HfTiN (P3m1)

HfTiN was derived from HfZrN (P3m1) by replacing Zr by Ti.

How was it computed?
Our DFT code relaxed the cell in r2SCAN, with our DFT code's soft PAW datasets, plane waves to 500 eV, Gaussian smearing of 0.1 eV. A copy was also relaxed with the hybrid HSE06 (our DFT code).

Computing times, on virtual CPUs of a shared Intel Xeon server
Method | k-points | One run
r2SCAN (our DFT code) | 12×12×7 | 55 s on 1 CPU
MS2 (GPAW) | 12×12×7 | not given
HSE06 (our DFT code) | 10×10×6 | 84 s on 2 CPUs
RPA@r2SCAN (VASP) | n/a | not given
One run is the wall time to compute the 3-atom cell from scratch, at fixed geometry with those k-points, plus any analysis of its bands, orbitals and charges, which differs between methods. The RPA's time for a cell covers about twenty starts of its program, on the primitive cell and several k-meshes, which count as one run.

The plasma energy is the unscreened one, from the bands' slopes on the Fermi surface, which was sampled on a fine grid of its own, and not on the k-mesh. It is not the plasmon's energy, which is shifted by transitions between bands. Among metals that have been measured, Drude fits to optical data mostly come within 10% of such values for simple and noble metals. They are up to about 40% lower for transition metals and their compounds, and lower still for strongly correlated ones. The mean over directions is a root mean square. Spin-orbit coupling can matter with Hf: in tests on metals with 5d elements, it lowered the plasma energy by 5% typically and 17% at most. The product ρλ of resistivity and mean free path follows from the Fermi surface alone, which was sampled on a fine grid of its own, and not on the k-mesh. It assumes one mean free path λ for all electrons, and gives neither ρ nor λ by itself. The smaller it is, the less resistivity a thin film's or wire's surfaces add. As a guide to real films it is rough: among metals that have been measured, fits to resistivity against thickness match it for some, and are larger for most, at times tenfold. The mean over directions is a harmonic one. Spin-orbit coupling can matter with Hf: in tests on W and Pt, it raised ρλ by 10 to 25%. HSE06 tends to make a metal's bands too wide and its moments too large, so a GGA is often nearer to measurement.

Where are the atoms?
data_HfTiN
_symmetry_space_group_name_H-M 'P3m1'
_symmetry_Int_Tables_number 156
_cell_length_a 3.125
_cell_length_b 3.125
_cell_length_c 4.965
_cell_angle_alpha 90
_cell_angle_beta 90
_cell_angle_gamma 120
loop_
_atom_site_label
_atom_site_fract_x
_atom_site_fract_y
_atom_site_fract_z
N1 0.6667 0.3333 0.2524
Ti1 0.3333 0.6667 0.4788
Hf1 0 0 0.9884

What does the calculation predict?
Property | r2SCAN | HSE06
Formation energy (eV/atom) | −1.353 | −1.290
Volume per atom (Å³) | 13.99 | 13.94
Drude plasma energy (mean over directions), in eV | 3.91 | n/a
Resistivity times mean free path, ρλ (mean over directions), in 10⁻¹⁶ Ω m² | 10.8 | n/a

It has no band gap in r2SCAN, and the states at the Fermi level are mainly Ti d and Hf d. It has none in HSE06 either.

What is known of its stability?
At 0 K, r2SCAN finds no imaginary vibration at the zone centre, though PBEsol in our DFT code finds an imaginary vibration in a supercell of 150 atoms, which may only come from too few k-points. The RPA's numerical error is about 5 meV per atom in a crystal with a clear gap and 15 in one without, or at times three times that, so it doesn't resolve smaller differences. In RPA@r2SCAN (VASP), at the r2SCAN geometry, this crystal's formation energy from the elements is −1.231 eV/atom.